Relaxed structures: Mo4SSeTe6

Sheets with different numbers of (001) layers were taken from layered Mo4SSeTe6, stacked as in the bulk. Indices refer to the conventional cell of the ordered crystal (Pm). Each sheet stands free in vacuum, and its atoms and in-plane lattice relaxed.

A sheet of Mo4SSeTe6 (Pm), 1 layer, relaxed in PBE+D3(BJ):
12
Lattice="3.3771 0 0 0 6.1922 0 0 0 23.2819" pbc="T T F"
Te 0 3.337 6.454
Te 1.689 0.262 6.849
Mo 1.689 2.575 8.422
Mo 0 5.03 8.546
S 0 1.168 9.55
Te 1.689 4.284 10.518
Te 1.689 1.16 12.823
Te 0 4.236 13.528
Mo 0 1.818 14.833
Mo 1.689 5.798 15.058
Te 1.689 3.361 16.477
Se 0 0.235 16.809

A sheet of Mo4SSeTe6 (Pm), 2 layers, relaxed in PBE+D3(BJ):
24
Lattice="3.383 0 0 0 6.1991 0 0 0 36.3225" pbc="T T F"
Te 0 3.315 6.431
Te 1.692 0.238 6.825
Mo 1.692 2.553 8.398
Mo 0 5.012 8.518
S 0 1.147 9.524
Te 1.692 4.272 10.488
Te 1.692 1.192 12.781
Te 0 4.293 13.493
Mo 0 1.864 14.784
Mo 1.692 5.85 15.027
Te 1.692 3.398 16.392
Se 0 0.309 16.767
Te 0 4.244 19.549
Te 1.692 1.171 19.939
Mo 1.692 3.486 21.509
Mo 0 5.949 21.625
S 0 2.078 22.625
Te 1.692 5.202 23.595
Te 1.692 2.114 25.895
Te 0 5.198 26.602
Mo 0 2.775 27.902
Mo 1.692 0.563 28.129
Te 1.692 4.321 29.545
Se 0 1.193 29.878
